Relaxed structures: TiAl3

In TiAl3, every Ti atom was replaced by V or Hf. Each began in the structure of TiAl3, and the atoms and the lattice relaxed within its symmetry.

TiAl3 (I4/mmm), relaxed in LAK (VASP):
{"group": "I4/mmm", "cell": {"a": 3.84, "c": 8.584}, "sites": [["Al", "2b", 0, 0, 0.5], ["Al", "4d", 0, 0.5, 0.25], ["Ti", "2a", 0, 0, 0]]}

VAl3 (I4/mmm), relaxed in PBE (Quantum ESPRESSO):
{"group": "I4/mmm", "cell": {"a": 3.766, "c": 8.31}, "sites": [["Al", "2b", 0, 0, 0.5], ["Al", "4d", 0, 0.5, 0.25], ["V", "2a", 0, 0, 0]]}

HfAl3 (I4/mmm), relaxed in LAK (VASP):
{"group": "I4/mmm", "cell": {"a": 3.945, "c": 8.879}, "sites": [["Al", "2b", 0, 0, 0.5], ["Al", "4d", 0, 0.5, 0.25], ["Hf", "2a", 0, 0, 0]]}

VAl3 (I4/mmm), held on the lattice of TiAl3, relaxed in PBE (Quantum ESPRESSO):
{"group": "I4/mmm", "cell": {"a": 3.845, "c": 8.613}, "sites": [["Al", "2b", 0, 0, 0.5], ["Al", "4d", 0, 0.5, 0.25], ["V", "2a", 0, 0, 0]]}

VAl3 (I4/mmm), held on the lattice of TiAl3, relaxed in LAK (VASP):
{"group": "I4/mmm", "cell": {"a": 3.84, "c": 8.584}, "sites": [["Al", "2b", 0, 0, 0.5], ["Al", "4d", 0, 0.5, 0.25], ["V", "2a", 0, 0, 0]]}
